Hf3ZrN3 (R3m)

The starting structure is that of Hf4N3 (R3m), with 1/4 of the Hf replaced by Zr in one ordered arrangement.

Method
r2SCAN: meta-GGA DFT (our DFT code), gave the structure
HSE06: hybrid DFT (our DFT code), at the r2SCAN geometry
PBEsol: plane-wave DFT (our DFT code), relaxed for itself
SevenNet-0: machine-learned potential, relaxed for itself

Computing times, on virtual CPUs of a shared Intel Xeon server
Method | k-points | One run
r2SCAN (our DFT code) | 12×12×12 | 94 s on 6 CPUs
r2SCAN (VASP) | 12×12×12 | not given
PBEsol (our DFT code) | 12×12×12 | 2 min on 2 CPUs
HSE06 (our DFT code) | 11×11×11 | 1.7 min on 16 CPUs
HSE12s (our DFT code) | 11×11×11 | 89 s on 16 CPUs
SevenNet-0 | n/a | under 1 s on 1 CPU
One run is the wall time to compute the 7-atom cell from scratch, at fixed geometry with those k-points, plus any analysis of its bands, orbitals and charges, which differs between methods.

HSE06 tends to make a metal's bands too wide and its moments too large, so a GGA is often nearer to measurement. The density of states is a broadened average over interpolated bands, and can be 20% or more from the value at the Fermi level itself. A review of the runs doubts the density of states, as the average over energy may be far from the value at the Fermi level itself, and can even change the other way.

Structure
The crystal is trigonal (R3m). Its primitive cell in POSCAR format:
Hf3ZrN3
1.0
1.6023 2.7753 0
-1.6023 2.7753 0
0 -1.8502 10.5459
N Zr Hf
3 1 3
Direct
0.5012 0.5012 0.5035
0.9975 0.9975 0.9925
0.0841 0.0841 0.2523
0.7938 0.7938 0.3814
0.3742 0.3742 0.1227
0.6254 0.6254 0.8762
0.2088 0.2088 0.6264

Properties
Property | r2SCAN | HSE06 | PBEsol | SevenNet-0
Formation energy (eV/atom) | −1.645 | n/a | −1.630 | −1.526
Volume per atom (Å³) | 13.40 | n/a | 13.13 | 13.49
Bulk modulus (GPa) | n/a | n/a | n/a | 189
Density of states at E_F (states/eV per atom) | 0.57 | 0.45 | 0.62 | n/a
Highest phonon at Γ (cm⁻¹) | n/a | n/a | 571 | 481

It has no band gap in r2SCAN, and the states at the Fermi level are mainly Hf d. It has none in HSE06 or HSE12s either.

Stability
At 0 K, PBEsol finds no imaginary vibration at the zone centre.